Crystal record: Ba2SrSi6 (R-3)

Ba2SrSi6 was modelled from BaSi2 (P-3m1) by replacing 33.3% of the Ba by Sr in an ordered pattern.

VASP relaxed the cell in r2SCAN, with PBE PAW potentials (Si, Sr_sv, Ba_sv_GW), a 520 eV cutoff, Gaussian smearing of 0.1 eV. A copy was also relaxed with PBEsol (VASP).

Computing times, on virtual CPUs of a shared Intel Xeon server
Method | k-points | One run
r2SCAN (VASP) | 5×5×5 | not given
PBEsol (VASP) | 5×5×5 | not given
rSCAN (Quantum ESPRESSO) | 5×5×5 | 3.9 min on 2 CPUs
TM (VASP) | 5×5×5 | not given
HSE06 (VASP) | 6×6×6 | not given
One run is the wall time to compute the 9-atom cell from scratch, at fixed geometry with those k-points, plus any analysis of its bands, orbitals and charges, which differs between methods. HSE06 (VASP) takes its exact exchange from every second k-point along each axis.

The thermal expansion is from quasi-harmonic theory to first order, for the perfect crystal. Against 74 measured crystals, r2SCAN's mean coefficient was typically 10% off, and one time in ten 30% or more. PBEsol's was no worse, at 9% and 21%. The phonons were computed in supercells, with k-meshes of their own and a smearing of 0.3 eV. The learned potential's expansion is only a rough guide: typically 10% off PBEsol's, and at times a third or more. A metal's electrons add a small part, which the learned potential leaves out. The heat capacity is that of harmonic phonons and any free electrons at the static lattice, with the work of expansion. Against 65 measured crystals, the heat capacity in r2SCAN or PBEsol was typically 1.5% off, and one time in ten 5% or more.

The crystal is trigonal (R-3). Its primitive cell in extended XYZ format, in Å:
9
Lattice="4.0288 0 5.3117 -2.0144 3.4891 5.3117 -2.0144 -3.4891 5.3117" pbc="T T T"
Si -1.998 -1.199 7.603
Si -0.04 2.33 7.603
Si 2.037 -1.131 7.603
Si 0.04 -2.33 8.332
Si 1.998 1.199 8.332
Si -2.037 1.131 8.332
Sr 0 0 0
Ba 0 0 5.301
Ba 0 0 10.634

Property | Method and value
Formation energy (eV/atom) | r2SCAN gives −0.414, PBEsol gives −0.424
Volume per atom (Å³) | r2SCAN gives 24.89, PBEsol gives 23.96
Mean linear thermal expansion coefficient at 300 K (10⁻⁶/K) | r2SCAN gives 10.3, PBEsol gives 10.9
Heat capacity at constant pressure at 300 K (J/(K·mol of atoms)) | r2SCAN gives 23.0, PBEsol gives 23.1

It has no band gap in r2SCAN. It has none in HSE06 either.

At 0 K, r2SCAN finds no imaginary vibration at the zone centre. Its r2SCAN energy of mixing from BaSi2 and SrSi2 in the P-3m1 structure is +6 meV/atom.